Relaxed structures: ZrCoBi

In ZrCoBi, one Bi atom in 8 was replaced by Sn, Sb or Pb. All runs used one cell of 24 atoms, in which the atoms and the lattice relaxed.

ZrCoBi (F-43m), relaxed in LAK (VASP):
{"group": "F-43m", "cell": {"a": 6.284}, "sites": [["Bi", "4b", 0, 0, 0.5], ["Co", "4d", 0.25, 0.25, 0.75], ["Zr", "4a", 0, 0, 0]]}

Sn substituting for Bi in ZrCoBi (F-43m), 1 in 8, relaxed in PBEsol (VASP):
{"group": "F-43m", "cell": {"a": 12.265}, "sites": [["Bi", "4c", 0.25, 0.25, 0.25], ["Bi", "24f", 0, 0, 0.2501], ["Co", "16e", 0.1245, 0.1245, 0.1245], ["Co", "16e", 0.1257, 0.1257, 0.6257], ["Sn", "4d", 0.25, 0.25, 0.75], ["Zr", "4a", 0, 0, 0], ["Zr", "4b", 0, 0, 0.5], ["Zr", "24g", 0.0029, 0.25, 0.75]]}

Sn substituting for Bi in ZrCoBi (F-43m), 1 in 8, relaxed in LAK (VASP):
{"group": "F-43m", "cell": {"a": 12.553}, "sites": [["Bi", "4c", 0.25, 0.25, 0.25], ["Bi", "24f", 0, 0, 0.2501], ["Co", "16e", 0.1242, 0.1242, 0.1242], ["Co", "16e", 0.1259, 0.1259, 0.6259], ["Sn", "4d", 0.25, 0.25, 0.75], ["Zr", "4a", 0, 0, 0], ["Zr", "4b", 0, 0, 0.5], ["Zr", "24g", 0.0034, 0.25, 0.75]]}

Sb substituting for Bi in ZrCoBi (F-43m), 1 in 8, relaxed in PBEsol (VASP):
{"group": "F-43m", "cell": {"a": 12.251}, "sites": [["Bi", "4c", 0.25, 0.25, 0.25], ["Bi", "24f", 0, 0, 0.25], ["Co", "16e", 0.1248, 0.1248, 0.1248], ["Co", "16e", 0.127, 0.127, 0.627], ["Sb", "4d", 0.25, 0.25, 0.75], ["Zr", "4a", 0, 0, 0], ["Zr", "4b", 0, 0, 0.5], ["Zr", "24g", 0.0017, 0.25, 0.75]]}

Sb substituting for Bi in ZrCoBi (F-43m), 1 in 8, relaxed in LAK (VASP):
{"group": "F-43m", "cell": {"a": 12.533}, "sites": [["Bi", "4c", 0.25, 0.25, 0.25], ["Bi", "24f", 0, 0, 0.2499], ["Co", "16e", 0.1246, 0.1246, 0.1246], ["Co", "16e", 0.1273, 0.1273, 0.6273], ["Sb", "4d", 0.25, 0.25, 0.75], ["Zr", "4a", 0, 0, 0], ["Zr", "4b", 0, 0, 0.5], ["Zr", "24g", 0.002, 0.25, 0.75]]}

Pb substituting for Bi in ZrCoBi (F-43m), 1 in 8, relaxed in PBEsol (VASP):
{"group": "F-43m", "cell": {"a": 12.284}, "sites": [["Bi", "4c", 0.25, 0.25, 0.25], ["Bi", "24f", 0, 0, 0.2501], ["Co", "16e", 0.1241, 0.1241, 0.6241], ["Co", "16e", 0.1246, 0.1246, 0.1246], ["Pb", "4d", 0.25, 0.25, 0.75], ["Zr", "4a", 0, 0, 0], ["Zr", "4b", 0, 0, 0.5], ["Zr", "24g", 0.0016, 0.25, 0.75]]}

Pb substituting for Bi in ZrCoBi (F-43m), 1 in 8, relaxed in LAK (VASP):
{"group": "F-43m", "cell": {"a": 12.575}, "sites": [["Bi", "4c", 0.25, 0.25, 0.25], ["Bi", "24f", 0, 0, 0.2501], ["Co", "16e", 0.1241, 0.1241, 0.6241], ["Co", "16e", 0.1245, 0.1245, 0.1245], ["Pb", "4d", 0.25, 0.25, 0.75], ["Zr", "4a", 0, 0, 0], ["Zr", "4b", 0, 0, 0.5], ["Zr", "24g", 0.0018, 0.25, 0.75]]}
